Relaxed structures: KNa2BiBr6

Biaxial strain was applied to KNa2BiBr6 in the (0001) plane. Positive strain is tensile. Indices refer to the conventional cell of the ordered crystal (R3). The atoms and the rest of the lattice relaxed, so that the only stress is the imposed one.

KNa2BiBr6 (R3), relaxed in LDA (SIESTA):
{"group": "R3", "cell": {"a": 7.408, "c": 19.471}, "sites": [["Bi", "3a", 0, 0, 0.5174], ["Br", "9b", 0.0099, 0.319, 0.1088], ["Br", "9b", 0.0751, 0.7279, 0.2791], ["K", "3a", 0, 0, 0.9907], ["Na", "3a", 0, 0, 0.1963], ["Na", "3a", 0, 0, 0.7157]]}

KNa2BiBr6 (R3), -0.8% biaxial strain in the (0001) plane, relaxed in HSE06 (our DFT code):
{"group": "R3", "cell": {"a": 7.565, "c": 20.849}, "sites": [["Bi", "3a", 0, 0, 0.4817], ["Br", "9b", 0.0127, 0.3357, 0.5537], ["Br", "9b", 0.0245, 0.6227, 0.0612], ["K", "3a", 0, 0, 0.9983], ["Na", "3a", 0, 0, 0.2882], ["Na", "3a", 0, 0, 0.8037]]}

KNa2BiBr6 (R3), -0.8% biaxial strain in the (0001) plane, relaxed in PBEsol (our DFT code):
{"group": "R3", "cell": {"a": 7.478, "c": 20.505}, "sites": [["Bi", "3a", 0, 0, 0.4818], ["Br", "9b", 0.0152, 0.3379, 0.5547], ["Br", "9b", 0.0205, 0.6179, 0.0593], ["K", "3a", 0, 0, 0], ["Na", "3a", 0, 0, 0.2886], ["Na", "3a", 0, 0, 0.8041]]}

KNa2BiBr6 (R3), -0.8% biaxial strain in the (0001) plane, relaxed in r2SCAN (our DFT code):
{"group": "R3", "cell": {"a": 7.503, "c": 20.701}, "sites": [["Bi", "3a", 0, 0, 0.4816], ["Br", "9b", 0.0115, 0.3377, 0.5542], ["Br", "9b", 0.0195, 0.6191, 0.06], ["K", "3a", 0, 0, 0.9982], ["Na", "3a", 0, 0, 0.2897], ["Na", "3a", 0, 0, 0.8044]]}

KNa2BiBr6 (R3), -0.8% biaxial strain in the (0001) plane, relaxed in HISS (our DFT code):
{"group": "R3", "cell": {"a": 7.532, "c": 20.73}, "sites": [["Bi", "3a", 0, 0, 0.5183], ["Br", "9b", 0.0029, 0.3465, 0.7795], ["Br", "9b", 0.0683, 0.7101, 0.272], ["K", "3a", 0, 0, 0.002], ["Na", "3a", 0, 0, 0.1963], ["Na", "3a", 0, 0, 0.7122]]}

KNa2BiBr6 (R3), -0.8% biaxial strain in the (0001) plane, relaxed in LDA (SIESTA):
{"group": "R3", "cell": {"a": 7.349, "c": 19.68}, "sites": [["Bi", "3a", 0, 0, 0.5183], ["Br", "9b", 0.0094, 0.3199, 0.1089], ["Br", "9b", 0.0756, 0.7315, 0.2791], ["K", "3a", 0, 0, 0.9916], ["Na", "3a", 0, 0, 0.195], ["Na", "3a", 0, 0, 0.7144]]}

KNa2BiBr6 (R3), +0.8% biaxial strain in the (0001) plane, relaxed in HSE06 (our DFT code):
{"group": "R3", "cell": {"a": 7.687, "c": 20.507}, "sites": [["Bi", "3a", 0, 0, 0.4826], ["Br", "9b", 0.0148, 0.3359, 0.554], ["Br", "9b", 0.0291, 0.6257, 0.0612], ["K", "3a", 0, 0, 0.0001], ["Na", "3a", 0, 0, 0.286], ["Na", "3a", 0, 0, 0.802]]}

KNa2BiBr6 (R3), +0.8% biaxial strain in the (0001) plane, relaxed in PBEsol (our DFT code):
{"group": "R3", "cell": {"a": 7.598, "c": 20.14}, "sites": [["Bi", "3a", 0, 0, 0.5171], ["Br", "9b", 0.0051, 0.351, 0.7782], ["Br", "9b", 0.0704, 0.7115, 0.274], ["K", "3a", 0, 0, 0.9981], ["Na", "3a", 0, 0, 0.1978], ["Na", "3a", 0, 0, 0.7137]]}

KNa2BiBr6 (R3), +0.8% biaxial strain in the (0001) plane, relaxed in r2SCAN (our DFT code):
{"group": "R3", "cell": {"a": 7.624, "c": 20.346}, "sites": [["Bi", "3a", 0, 0, 0.5174], ["Br", "9b", 0.0048, 0.3475, 0.7787], ["Br", "9b", 0.0689, 0.7114, 0.2734], ["K", "3a", 0, 0, 0.9997], ["Na", "3a", 0, 0, 0.1973], ["Na", "3a", 0, 0, 0.7127]]}

KNa2BiBr6 (R3), +0.8% biaxial strain in the (0001) plane, relaxed in HISS (our DFT code):
{"group": "R3", "cell": {"a": 7.654, "c": 20.383}, "sites": [["Bi", "3a", 0, 0, 0.5174], ["Br", "9b", 0.0032, 0.3487, 0.7792], ["Br", "9b", 0.07, 0.7069, 0.272], ["K", "3a", 0, 0, 0.0002], ["Na", "3a", 0, 0, 0.1979], ["Na", "3a", 0, 0, 0.7145]]}

KNa2BiBr6 (R3), +0.8% biaxial strain in the (0001) plane, relaxed in LDA (SIESTA):
{"group": "R3", "cell": {"a": 7.467, "c": 19.262}, "sites": [["Bi", "3a", 0, 0, 0.4835], ["Br", "9b", 0.0169, 0.609, 0.0544], ["Br", "9b", 0.0252, 0.3484, 0.558], ["K", "3a", 0, 0, 0.0102], ["Na", "3a", 0, 0, 0.2831], ["Na", "3a", 0, 0, 0.8024]]}

KNa2BiBr6 (R3), +1.6% biaxial strain in the (0001) plane, relaxed in HSE06 (our DFT code):
{"group": "R3", "cell": {"a": 7.748, "c": 20.344}, "sites": [["Bi", "3a", 0, 0, 0.4831], ["Br", "9b", 0.0157, 0.3359, 0.5542], ["Br", "9b", 0.0315, 0.6275, 0.0613], ["K", "3a", 0, 0, 0.0009], ["Na", "3a", 0, 0, 0.2849], ["Na", "3a", 0, 0, 0.8012]]}

KNa2BiBr6 (R3), +1.6% biaxial strain in the (0001) plane, relaxed in PBEsol (our DFT code):
{"group": "R3", "cell": {"a": 7.659, "c": 19.956}, "sites": [["Bi", "3a", 0, 0, 0.4835], ["Br", "9b", 0.0187, 0.3385, 0.5553], ["Br", "9b", 0.0281, 0.6241, 0.0594], ["K", "3a", 0, 0, 0.0027], ["Na", "3a", 0, 0, 0.2852], ["Na", "3a", 0, 0, 0.8012]]}

KNa2BiBr6 (R3), +1.6% biaxial strain in the (0001) plane, relaxed in r2SCAN (our DFT code):
{"group": "R3", "cell": {"a": 7.684, "c": 20.172}, "sites": [["Bi", "3a", 0, 0, 0.4831], ["Br", "9b", 0.0153, 0.3382, 0.5548], ["Br", "9b", 0.0266, 0.6237, 0.0599], ["K", "3a", 0, 0, 0.0013], ["Na", "3a", 0, 0, 0.2862], ["Na", "3a", 0, 0, 0.8018]]}

KNa2BiBr6 (R3), +1.6% biaxial strain in the (0001) plane, relaxed in HISS (our DFT code):
{"group": "R3", "cell": {"a": 7.714, "c": 20.213}, "sites": [["Bi", "3a", 0, 0, 0.4831], ["Br", "9b", 0.0162, 0.3366, 0.5543], ["Br", "9b", 0.0322, 0.6282, 0.0614], ["K", "3a", 0, 0, 0.0006], ["Na", "3a", 0, 0, 0.2844], ["Na", "3a", 0, 0, 0.8013]]}

KNa2BiBr6 (R3), +1.6% biaxial strain in the (0001) plane, relaxed in LDA (SIESTA):
{"group": "R3", "cell": {"a": 7.526, "c": 19.052}, "sites": [["Bi", "3a", 0, 0, 0.4845], ["Br", "9b", 0.02, 0.6126, 0.0545], ["Br", "9b", 0.026, 0.3491, 0.5581], ["K", "3a", 0, 0, 0.011], ["Na", "3a", 0, 0, 0.282], ["Na", "3a", 0, 0, 0.8011]]}

KNa2BiBr6 (R3), +1.6% biaxial strain in the (0001) plane, other dimensions held, relaxed in HSE06 (our DFT code):
{"group": "R3", "cell": {"a": 7.748, "c": 20.68}, "sites": [["Bi", "3a", 0, 0, 0.4826], ["Br", "9b", 0.0155, 0.3345, 0.5537], ["Br", "9b", 0.0318, 0.6283, 0.062], ["K", "3a", 0, 0, 0.9995], ["Na", "3a", 0, 0, 0.2856], ["Na", "3a", 0, 0, 0.8016]]}

KNa2BiBr6 (R3), +1.6% biaxial strain in the (0001) plane, other dimensions held, relaxed in PBEsol (our DFT code):
{"group": "R3", "cell": {"a": 7.659, "c": 20.322}, "sites": [["Bi", "3a", 0, 0, 0.483], ["Br", "9b", 0.0182, 0.337, 0.5547], ["Br", "9b", 0.0286, 0.625, 0.0602], ["K", "3a", 0, 0, 0.0009], ["Na", "3a", 0, 0, 0.2862], ["Na", "3a", 0, 0, 0.8016]]}

KNa2BiBr6 (R3), +1.6% biaxial strain in the (0001) plane, other dimensions held, relaxed in r2SCAN (our DFT code):
{"group": "R3", "cell": {"a": 7.684, "c": 20.524}, "sites": [["Bi", "3a", 0, 0, 0.4826], ["Br", "9b", 0.0149, 0.3368, 0.5543], ["Br", "9b", 0.027, 0.6248, 0.0607], ["K", "3a", 0, 0, 0.9995], ["Na", "3a", 0, 0, 0.287], ["Na", "3a", 0, 0, 0.8022]]}

KNa2BiBr6 (R3), +1.6% biaxial strain in the (0001) plane, other dimensions held, relaxed in HISS (our DFT code):
{"group": "R3", "cell": {"a": 7.714, "c": 20.554}, "sites": [["Bi", "3a", 0, 0, 0.4826], ["Br", "9b", 0.016, 0.3353, 0.5538], ["Br", "9b", 0.0326, 0.6291, 0.0622], ["K", "3a", 0, 0, 0.9991], ["Na", "3a", 0, 0, 0.2851], ["Na", "3a", 0, 0, 0.8017]]}

KNa2BiBr6 (R3), +1.6% biaxial strain in the (0001) plane, other dimensions held, relaxed in LDA (SIESTA):
{"group": "R3", "cell": {"a": 7.526, "c": 19.476}, "sites": [["Bi", "3a", 0, 0, 0.4838], ["Br", "9b", 0.0201, 0.6126, 0.0555], ["Br", "9b", 0.0247, 0.3469, 0.5574], ["K", "3a", 0, 0, 0.0084], ["Na", "3a", 0, 0, 0.2835], ["Na", "3a", 0, 0, 0.8019]]}
